Relaxed structures: In4S2Se3Te

One point defect at a time was put into a sheet of In4S2Se3Te: Te-on-S antisite (site 1 of 2); Se vacancy (site 2 of 3). The perfect cell has 20 atoms. Its lattice was held, and the atoms relaxed.

A sheet of In4S2Se3Te, relaxed in HSE06:
20
Lattice="0 -7.8928 0 6.9884 3.9464 0 0 0 19.9613" pbc="T T F"
Se 6.314 -1.973 6.53
Se 6.314 1.973 6.53
Se 2.555 -3.946 6.878
Se 2.555 0 6.878
In 5 -3.946 7.633
In 5 0 7.633
In 1.426 -5.92 8.296
In 1.426 -1.973 8.296
Te 6.462 -3.946 9.997
Te 6.462 0 9.997
S 2.971 -5.92 10.263
S 2.971 -1.973 10.263
In 2.299 -3.946 11.922
In 2.299 0 11.922
In 5.804 -1.973 12.193
In 5.804 1.973 12.193
S 1.096 -5.92 13.158
S 1.096 -1.973 13.158
Se 4.509 -3.946 13.382
Se 4.509 0 13.382

A sheet of In4S2Se3Te, relaxed in PBEsol:
20
Lattice="0 -7.8444 0 6.9075 3.9222 0 0 0 19.9613" pbc="T T F"
Se 6.137 -1.961 6.563
Se 6.137 1.961 6.563
Se 2.426 -3.922 6.878
Se 2.426 0 6.878
In 4.843 -3.922 7.712
In 4.843 0 7.712
In 1.333 -5.883 8.325
In 1.333 -1.961 8.325
Te 6.43 -3.922 10.016
Te 6.43 0 10.016
S 3.046 -5.883 10.189
S 3.046 -1.961 10.189
In 2.338 -3.922 11.845
In 2.338 0 11.845
In 5.779 -1.961 12.201
In 5.779 1.961 12.201
S 1.171 -5.883 13.124
S 1.171 -1.961 13.124
Se 4.487 -3.922 13.4
Se 4.487 0 13.4

A sheet of In4S2Se3Te, relaxed in r2SCAN:
20
Lattice="0 -7.9073 0 6.9821 3.9537 0 0 0 19.9613" pbc="T T F"
Se 6.275 -1.977 6.516
Se 6.275 1.977 6.516
Se 2.526 -3.954 6.876
Se 2.526 0 6.876
In 4.974 -3.954 7.636
In 4.974 0 7.636
In 1.402 -5.93 8.303
In 1.402 -1.977 8.303
Te 6.48 -3.954 9.994
Te 6.48 0 9.994
S 3.007 -5.93 10.25
S 3.007 -1.977 10.25
In 2.311 -3.954 11.914
In 2.311 0 11.914
In 5.803 -1.977 12.199
In 5.803 1.977 12.199
S 1.11 -5.93 13.166
S 1.11 -1.977 13.166
Se 4.515 -3.954 13.399
Se 4.515 0 13.399

A neutral Te-on-S antisite (site 1 of 2) in a sheet of In4S2Se3Te, 20-atom cell, relaxed in HSE06:
20
Lattice="0 -7.8928 0 6.9884 3.9464 0 0 0 19.9613" pbc="T T F"
Se 6.078 -1.973 6.511
Se 6.201 1.973 6.574
Se 2.498 -3.795 6.767
Se 2.498 -0.151 6.767
In 4.882 -4 7.737
In 4.882 0.053 7.737
In 1.354 -5.92 7.821
In 1.319 -1.973 8.411
Te 3.05 -5.92 10.035
Te 6.501 -3.952 10.021
Te 6.501 0.006 10.021
S 3.023 -1.973 10.296
In 2.374 -3.867 12.027
In 2.374 -0.08 12.027
In 5.86 1.973 12.17
In 5.92 -1.973 12.25
S 1.214 -5.92 13.206
S 1.124 -1.973 13.249
Se 4.61 -3.94 13.439
Se 4.61 -0.006 13.439

A neutral Te-on-S antisite (site 1 of 2) in a sheet of In4S2Se3Te, 20-atom cell, relaxed in PBEsol:
20
Lattice="0 -7.8444 0 6.9075 3.9222 0 0 0 19.9613" pbc="T T F"
Se 5.856 -1.961 6.568
Se 6.056 1.961 6.598
Se 2.372 -3.804 6.758
Se 2.372 -0.118 6.758
In 4.725 -4.005 7.824
In 4.725 0.082 7.824
In 1.202 -5.883 7.901
In 1.285 -1.961 8.383
Te 3.119 -5.883 9.974
Te 6.505 -3.921 10.03
Te 6.505 -0.002 10.03
S 3.091 -1.961 10.235
In 2.398 -3.829 11.973
In 2.398 -0.093 11.973
In 5.887 -1.961 12.214
In 5.83 1.961 12.169
S 1.283 -5.883 13.158
S 1.182 -1.961 13.246
Se 4.596 -3.91 13.447
Se 4.596 -0.012 13.447

A neutral Te-on-S antisite (site 1 of 2) in a sheet of In4S2Se3Te, 20-atom cell, relaxed in r2SCAN:
20
Lattice="0 -7.9073 0 6.9821 3.9537 0 0 0 19.9613" pbc="T T F"
Se 6.011 -1.977 6.522
Se 6.146 1.977 6.568
Se 2.455 -3.824 6.752
Se 2.455 -0.129 6.752
In 4.835 -4.015 7.761
In 4.835 0.061 7.761
In 1.294 -5.93 7.858
In 1.308 -1.977 8.375
Te 3.098 -5.93 10.015
Te 6.532 -3.955 10.02
Te 6.532 0.001 10.02
S 3.049 -1.977 10.269
In 2.395 -3.871 12.017
In 2.395 -0.083 12.017
In 5.931 -1.977 12.242
In 5.878 1.977 12.184
S 1.242 -5.93 13.204
S 1.157 -1.977 13.265
Se 4.627 -3.944 13.452
Se 4.627 -0.01 13.452

A neutral Se vacancy (site 2 of 3) in a sheet of In4S2Se3Te, 20-atom cell, relaxed in HSE06:
19
Lattice="0 -7.8928 0 6.9884 3.9464 0 0 0 19.9613" pbc="T T F"
Se 5.99 -1.928 6.664
Se 2.443 0.062 6.787
Se 2.285 -3.87 7.014
In 4.889 -4.326 7.484
In 4.951 0.488 7.501
In 1.195 -5.977 8.292
In 1.807 -1.79 8.504
Te 6.696 3.673 9.727
Te 6.34 -0.039 10.1
S 2.906 -5.962 10.222
S 3.251 -2.012 10.452
In 2.282 -3.982 11.875
In 2.333 0.036 11.995
In 5.733 -1.836 12.321
In 5.896 1.875 12.271
S 1.076 -5.883 13.175
S 1.185 -1.969 13.201
Se 4.591 -3.981 13.258
Se 4.465 0.075 13.596

A neutral Se vacancy (site 2 of 3) in a sheet of In4S2Se3Te, 20-atom cell, relaxed in PBEsol:
19
Lattice="0 -7.8444 0 6.9075 3.9222 0 0 0 19.9613" pbc="T T F"
Se 5.811 -1.926 6.738
Se 2.333 0.053 6.789
Se 2.179 -3.842 6.978
In 4.746 -4.299 7.616
In 4.802 0.5 7.628
In 1.123 -5.925 8.293
In 1.712 -1.803 8.521
Te 6.61 3.679 9.843
S 2.96 -5.927 10.133
Te 6.349 -0.027 10.097
S 3.311 -2.012 10.372
In 2.299 -3.952 11.811
In 2.348 0.022 11.904
In 5.694 -1.848 12.276
In 5.866 1.889 12.277
S 1.128 -5.859 13.12
S 1.251 -1.96 13.185
Se 4.538 -3.947 13.296
Se 4.44 0.07 13.562

A neutral Se vacancy (site 2 of 3) in a sheet of In4S2Se3Te, 20-atom cell, relaxed in r2SCAN:
19
Lattice="0 -7.9073 0 6.9821 3.9537 0 0 0 19.9613" pbc="T T F"
Se 5.975 -1.947 6.646
Se 2.433 0.068 6.793
Se 2.279 -3.873 6.999
In 4.886 -4.345 7.485
In 4.949 0.473 7.51
In 1.185 -5.967 8.298
In 1.804 -1.797 8.507
Te 6.688 3.689 9.759
Te 6.372 -0.052 10.081
S 2.939 -5.973 10.217
S 3.275 -2.026 10.446
In 2.283 -3.993 11.885
In 2.322 0.035 11.987
In 5.702 -1.844 12.305
In 5.881 1.903 12.253
S 1.059 -5.9 13.175
S 1.179 -1.972 13.209
Se 4.578 -3.982 13.299
Se 4.463 0.089 13.585
